Relaxed structures: Pb3Sn2Se2Te3

In Pb3Sn2Se2Te3, a fraction x of the Se atoms was replaced by S. Every composition used one cell of 20 atoms with 4 of these sites, and the atoms and the lattice relaxed.

Pb3Sn2Se2Te3 (C2), relaxed in PBEsol (VASP):
{"group": "C2", "cell": {"a": 7.659, "b": 22.106, "c": 4.406, "beta": 125.1}, "sites": [["Pb", "2b", 0, 0.0932, 0.5], ["Pb", "2b", 0, 0.3052, 0.5], ["Pb", "2b", 0, 0.4949, 0.5], ["Se", "2a", 0, 0.4013, 0], ["Se", "2a", 0, 0.9953, 0], ["Sn", "2b", 0, 0.7017, 0.5], ["Sn", "2b", 0, 0.9052, 0.5], ["Te", "2a", 0, 0.199, 0], ["Te", "2a", 0, 0.6014, 0], ["Te", "2a", 0, 0.8028, 0]]}

Pb3Sn2Se2Te3 (C2), relaxed in LDA (CP2K):
{"group": "C2", "cell": {"a": 7.57, "b": 21.841, "c": 4.357, "beta": 125.13}, "sites": [["Pb", "2b", 0, 0.0936, 0.5], ["Pb", "2b", 0, 0.3054, 0.5], ["Pb", "2b", 0, 0.4946, 0.5], ["Se", "2a", 0, 0.401, 0], ["Se", "2a", 0, 0.9963, 0], ["Sn", "2b", 0, 0.7014, 0.5], ["Sn", "2b", 0, 0.9058, 0.5], ["Te", "2a", 0, 0.1992, 0], ["Te", "2a", 0, 0.6001, 0], ["Te", "2a", 0, 0.8028, 0]]}

Pb6Sn4Se3STe6 (C2), relaxed in LDA (CP2K):
{"group": "C2", "cell": {"a": 7.551, "b": 21.78, "c": 7.548, "beta": 109.83}, "sites": [["Pb", "4c", 0.2464, 0.0919, 0.2462], ["Pb", "4c", 0.2467, 0.9949, 0.7545], ["Pb", "4c", 0.2495, 0.8053, 0.7486], ["S", "2a", 0, 0.9945, 0], ["Se", "2a", 0, 0.4008, 0], ["Se", "2b", 0, 0.4962, 0.5], ["Se", "2b", 0, 0.9009, 0.5], ["Sn", "4c", 0.2448, 0.9081, 0.2449], ["Sn", "4c", 0.2488, 0.2023, 0.7483], ["Te", "2a", 0, 0.1989, 0], ["Te", "2a", 0, 0.6, 0], ["Te", "2a", 0, 0.8027, 0], ["Te", "2b", 0, 0.0998, 0.5], ["Te", "2b", 0, 0.3042, 0.5], ["Te", "2b", 0, 0.6969, 0.5]]}

Pb3Sn2SeSTe3 (C2), unstable to distortion according to a learned potential, relaxed in LDA (CP2K):
{"group": "C2", "cell": {"a": 7.532, "b": 21.728, "c": 7.529, "beta": 109.96}, "sites": [["Pb", "4c", 0.2432, 0.4934, 0.2505], ["Pb", "4c", 0.2438, 0.3083, 0.2427], ["Pb", "4c", 0.2453, 0.5934, 0.7445], ["S", "2a", 0, 0.4007, 0], ["S", "2b", 0, 0.4937, 0.5], ["Se", "2a", 0, 0.9956, 0], ["Se", "2b", 0, 0.9, 0.5], ["Sn", "4c", 0.2419, 0.4085, 0.7488], ["Sn", "4c", 0.2493, 0.702, 0.2498], ["Te", "2a", 0, 0.1966, 0], ["Te", "2a", 0, 0.599, 0], ["Te", "2a", 0, 0.8032, 0], ["Te", "2b", 0, 0.0974, 0.5], ["Te", "2b", 0, 0.302, 0.5], ["Te", "2b", 0, 0.7006, 0.5]]}

Pb6Sn4SeS3Te6 (C2), unstable to distortion according to a learned potential, relaxed in LDA (CP2K):
{"group": "C2", "cell": {"a": 7.515, "b": 21.686, "c": 7.512, "beta": 110.11}, "sites": [["Pb", "4c", 0.247, 0.4919, 0.2542], ["Pb", "4c", 0.2473, 0.5948, 0.747], ["Pb", "4c", 0.2498, 0.8112, 0.7509], ["S", "2a", 0, 0.4001, 0], ["S", "2b", 0, 0.4928, 0.5], ["S", "2b", 0, 0.9, 0.5], ["Se", "2a", 0, 0.9952, 0], ["Sn", "4c", 0.2441, 0.4087, 0.7449], ["Sn", "4c", 0.2486, 0.7017, 0.2483], ["Te", "2a", 0, 0.1984, 0], ["Te", "2a", 0, 0.5964, 0], ["Te", "2a", 0, 0.8025, 0], ["Te", "2b", 0, 0.0967, 0.5], ["Te", "2b", 0, 0.3011, 0.5], ["Te", "2b", 0, 0.7004, 0.5]]}

Pb3Sn2S2Te3 (C2), relaxed in PBEsol (VASP):
{"group": "C2", "cell": {"a": 7.581, "b": 21.853, "c": 4.333, "beta": 124.81}, "sites": [["Pb", "2b", 0, 0.0903, 0.5], ["Pb", "2b", 0, 0.3087, 0.5], ["Pb", "2b", 0, 0.4909, 0.5], ["S", "2a", 0, 0.4018, 0], ["S", "2a", 0, 0.9943, 0], ["Sn", "2b", 0, 0.7019, 0.5], ["Sn", "2b", 0, 0.9095, 0.5], ["Te", "2a", 0, 0.1989, 0], ["Te", "2a", 0, 0.5994, 0], ["Te", "2a", 0, 0.8045, 0]]}

Pb3Sn2S2Te3 (C2), relaxed in LDA (CP2K):
{"group": "C2", "cell": {"a": 7.493, "b": 21.598, "c": 4.288, "beta": 124.86}, "sites": [["Pb", "2b", 0, 0.0921, 0.5], ["Pb", "2b", 0, 0.3101, 0.5], ["Pb", "2b", 0, 0.4916, 0.5], ["S", "2a", 0, 0.4005, 0], ["S", "2a", 0, 0.9941, 0], ["Sn", "2b", 0, 0.7021, 0.5], ["Sn", "2b", 0, 0.9105, 0.5], ["Te", "2a", 0, 0.1985, 0], ["Te", "2a", 0, 0.5971, 0], ["Te", "2a", 0, 0.8034, 0]]}
